Relaxed structures: PbTe

Films of PbTe with (110) faces were cut to different thicknesses. Each has the bulk's composition, and bare surfaces. The in-plane lattice was held at the bulk's, and all atoms relaxed.

The (110) surface of PbTe (Fm-3m), 13.9 Å film, relaxed in PBE (VASP):
12
Lattice="4.6445 0 0 0 6.5684 0 0 0 24.6094" pbc="T T F"
Te 2.322 0 6.319
Pb 2.322 3.284 6.733
Pb 0 0 8.376
Te 0 3.284 8.753
Te 2.322 0 11.088
Pb 2.322 3.284 11.438
Pb 0 0 13.172
Te 0 3.284 13.521
Te 2.322 0 15.856
Pb 2.322 3.284 16.234
Pb 0 0 17.877
Te 0 3.284 18.291

The (110) surface of PbTe (Fm-3m), 18.6 Å film, relaxed in PBE (VASP):
16
Lattice="4.6445 0 0 0 6.5684 0 0 0 29.2532" pbc="T T F"
Te 2.322 0 6.312
Pb 2.322 3.284 6.707
Pb 0 0 8.38
Te 0 3.284 8.733
Te 2.322 0 11.064
Pb 2.322 3.284 11.368
Pb 0 0 13.185
Te 0 3.284 13.482
Te 2.322 0 15.771
Pb 2.322 3.284 16.068
Pb 0 0 17.885
Te 0 3.284 18.19
Te 2.322 0 20.52
Pb 2.322 3.284 20.873
Pb 0 0 22.546
Te 0 3.284 22.941
